Relaxed structures: Al2O3

The outermost plane of Al on both faces of a (0001) film of Al2O3 was replaced by Sc, Ga or In. The film has 30 atoms in its cell. They relaxed, at the in-plane lattice that an earlier step gave it.

A (0001) film of Al2O3, about 13 Å thick, relaxed in PBEsol (VASP):
30
Lattice="4.7746 0 0 -2.3873 4.135 0 0 0 25.5257" pbc="T T F"
Al 0 2.757 7.237
O 3.197 0.111 7.337
O 0.885 1.311 7.337
O 3.08 2.714 7.337
Al 0 0 8.212
Al 2.387 1.378 8.48
O -0.739 1.288 9.492
O 1.641 2.85 9.492
O -0.902 4.131 9.492
Al 0 2.757 10.378
Al 0 0 10.824
O 0.725 1.488 11.679
O -1.461 2.763 11.679
O 0.736 4.019 11.679
Al 2.387 1.378 12.502
Al 0 2.757 13.023
O 1.652 0.116 13.846
O 3.848 1.372 13.846
O 1.662 2.647 13.846
Al 0 0 14.702
Al 2.387 1.378 15.147
O 3.289 0.004 16.034
O 0.746 1.285 16.034
O 3.127 2.847 16.034
Al 0 2.757 17.046
Al 0 0 17.314
O -0.693 1.421 18.188
O 1.503 2.824 18.188
O -0.81 4.024 18.188
Al 2.387 1.378 18.289

A (0001) film of Al2O3, about 13 Å thick, with Sc for the outermost Al, relaxed in PBEsol (VASP):
30
Lattice="4.7746 0 0 -2.3873 4.135 0 0 0 24.0543" pbc="T T F"
Sc 0 2.757 5.937
O 3.24 0.174 6.574
O 0.918 1.242 6.574
O 3.004 2.719 6.574
Al 0 0 7.525
Al 2.387 1.378 7.776
O 1.481 0.003 8.763
O 4.031 1.281 8.763
O 1.65 2.851 8.763
Al 0 2.757 9.617
Al 0 0 10.113
O 0.727 1.491 10.945
O -1.459 2.76 10.945
O 0.733 4.019 10.945
Al 2.387 1.378 11.776
Al 0 2.757 12.278
O 1.655 0.116 13.11
O 3.847 1.375 13.11
O 1.661 2.644 13.11
Al 0 0 13.942
Al 2.387 1.378 14.437
O 0.738 1.284 15.291
O -1.644 2.854 15.291
O 0.906 4.132 15.291
Al 0 2.757 16.278
Al 0 0 16.529
O -0.617 1.416 17.48
O 1.47 2.893 17.48
O -0.853 3.961 17.48
Sc 2.387 1.378 18.117

A (0001) film of Al2O3, about 13 Å thick, with Ga for the outermost Al, relaxed in PBEsol (VASP):
30
Lattice="4.7746 0 0 -2.3873 4.135 0 0 0 24.0543" pbc="T T F"
Ga 0 2.757 6.403
O 3.224 0.16 6.583
O 0.914 1.263 6.583
O 3.024 2.712 6.583
Al 0 0 7.493
Al 2.387 1.378 7.759
O -0.741 1.285 8.759
O 1.645 2.851 8.759
O -0.904 4.134 8.759
Al 0 2.757 9.633
Al 0 0 10.097
O 0.726 1.489 10.944
O -1.46 2.762 10.944
O 0.735 4.019 10.944
Al 2.387 1.378 11.77
Al 0 2.757 12.284
O 1.653 0.116 13.11
O 3.848 1.373 13.11
O 1.662 2.646 13.11
Al 0 0 13.958
Al 2.387 1.378 14.421
O 3.291 0.001 15.295
O 0.743 1.284 15.295
O 3.128 2.85 15.295
Al 0 2.757 16.295
Al 0 0 16.562
O -0.637 1.423 17.471
O 1.473 2.872 17.471
O -0.837 3.975 17.471
Ga 2.387 1.378 17.651

A (0001) film of Al2O3, about 13 Å thick, with In for the outermost Al, relaxed in PBEsol (VASP):
30
Lattice="4.7746 0 0 -2.3873 4.135 0 0 0 24.0543" pbc="T T F"
In 0 2.757 6.121
O 3.307 0.291 6.542
O 0.986 1.126 6.542
O 2.87 2.718 6.542
Al 0 0 7.516
Al 2.387 1.378 7.752
O -0.736 1.292 8.757
O 1.636 2.852 8.757
O -0.9 4.126 8.757
Al 0 2.757 9.627
Al 0 0 10.104
O 0.727 1.489 10.944
O -1.461 2.761 10.944
O 0.734 4.02 10.944
Al 2.387 1.378 11.773
Al 0 2.757 12.282
O 1.653 0.115 13.11
O 3.848 1.374 13.11
O 1.661 2.646 13.11
Al 0 0 13.951
Al 2.387 1.378 14.427
O 3.288 0.009 15.297
O 0.751 1.283 15.297
O 3.123 2.843 15.297
Al 0 2.757 16.303
Al 0 0 16.539
O -0.482 1.417 17.512
O 1.402 3.009 17.512
O -0.919 3.844 17.512
In 2.387 1.378 17.934
